Crystal record: K6PAs (P-6m2)

This crystal was built from K6PSb (P-6m2; itself made from K3P by substitution) by replacing Sb by As.

Structure relaxed by PBEsol in the program VASP. Also run on that structure: G0W0@PBE (VASP) and r2SCAN (GPAW). Relaxed separately: the machine-learned potential MACE-MPA-0.

Computing times, on virtual CPUs of a shared server
Method | k-points | One run
PBEsol (VASP) | 5×5×2 | not given
r2SCAN (GPAW) | 5×5×2 | 12 min on 2 CPUs
PBEsol0 (PySCF) | 3×3×1 | not given
G0W0@PBE (VASP) | 2×2×1 | not given
MACE-MPA-0 | n/a | under 1 s on 1 CPU
One run is the wall time to compute the 8-atom cell from scratch, at fixed geometry with those k-points, plus any analysis of its bands, orbitals and charges, which differs between methods.

The G0W0@PBE gap is rough, as its k-mesh is coarse. The formation energy's elemental references include orthorhombic P.

The crystal is hexagonal, P-6m2 (No. 187), with a = 5.697 Å, c = 10.083 Å. Its sites are P 1c (1/3, 2/3, 0); K 2h (1/3, 2/3, 0.3269), 2i (2/3, 1/3, 0.1679), 1b (0, 0, 1/2), 1a (0, 0, 0); As 1f (2/3, 1/3, 1/2).

Property | Method and value
Band gap (eV) | PBEsol gives 0.18, G0W0@PBE gives 0.52, r2SCAN gives 0.58
Formation energy (eV/atom) | PBEsol gives −0.270, MACE-MPA-0 gives −0.275
Volume per atom (Å³) | PBEsol gives 35.42, MACE-MPA-0 gives 36.50
Bulk modulus (GPa) | PBEsol gives 15, MACE-MPA-0 gives 15
Shear modulus (GPa) | PBEsol gives 7, MACE-MPA-0 gives 9
Highest TO phonon at Γ (cm⁻¹) | PBEsol gives 155, MACE-MPA-0 gives 160

The hybrid PBEsol0 in the program PySCF disagrees on the band gap, giving 1.55 eV.

At 0 K, PBEsol finds no imaginary vibration at the zone centre.